Cs2Li4WO6 (P-3m1)

This crystal was modelled from K2Li4UO6 (P-3m1) by replacing K by Cs, then replacing U by W.

How was it computed?
Our DFT code relaxed the cell in HSE06, with our DFT code's soft PAW datasets, plane waves to 420 eV, Gaussian smearing of 0.1 eV, and energies, forces and stresses corrected to twice the k-points along each axis by r2SCAN's change. A copy was also relaxed with r2SCAN (our DFT code) and the machine-learned potential PET-OMat-S.

Computing times, on virtual CPUs of a shared AMD EPYC server
Method | k-points | One run
HSE06 (our DFT code) | 4×4×4 | 86 s on 2 CPUs
r2SCAN (our DFT code) | 6×6×6 | 38 s on 1 CPU
r2SCAN (our DFT code, second run) | 6×6×6 | 22 s on 1 CPU
DD-PBE0 (VASP) | 4×4×3 | not given
PET-OMat-S | n/a | under 1 s on 1 CPU
One run is the wall time to compute the 13-atom cell from scratch, at fixed geometry with those k-points, plus any analysis of its bands, orbitals and charges, which differs between methods. One run of DD-PBE0 (VASP) leaves out the run for its permittivity. Semilocal runs correct the energies, forces and stresses of HSE06 (our DFT code) for a coarse k-mesh, and a single run's time leaves them out.

A machine-learned potential finds that this structure, once disturbed, distorts and gains at least 40 meV per atom. Spin-orbit coupling is left out of the properties listed below, though the crystal holds W.

Where are the atoms?
data_Cs2Li4WO6
_symmetry_space_group_name_H-M 'P-3m1'
_symmetry_Int_Tables_number 164
_cell_length_a 5.948
_cell_length_b 5.948
_cell_length_c 5.639
_cell_angle_alpha 90
_cell_angle_beta 90
_cell_angle_gamma 120
loop_
_atom_site_label
_atom_site_fract_x
_atom_site_fract_y
_atom_site_fract_z
Li1 0 0 0.5
Li2 0 0.5 0
O1 0.154 0.3079 0.1925
Cs1 0.6667 0.3333 0.4243
W1 0 0 0

What is known of its stability?
At 0 K, PBEsol in our DFT code finds it unstable, with imaginary vibration at the zone centre (down to 91i cm⁻¹).

What does the calculation predict?
Property | HSE06 | r2SCAN | PET-OMat-S
Band gap (eV) | 4.61 | 3.54 | n/a
Formation energy (eV/atom) | −1.881 | −2.044 | n/a
Volume per atom (Å³) | 13.29 | 13.29 | 13.87
Harmonic-mean electron mass (m_e) | n/a | 1.229 | n/a
Harmonic-mean hole mass (m_e) | n/a | 2.07 | n/a

In HSE06 the gap is direct.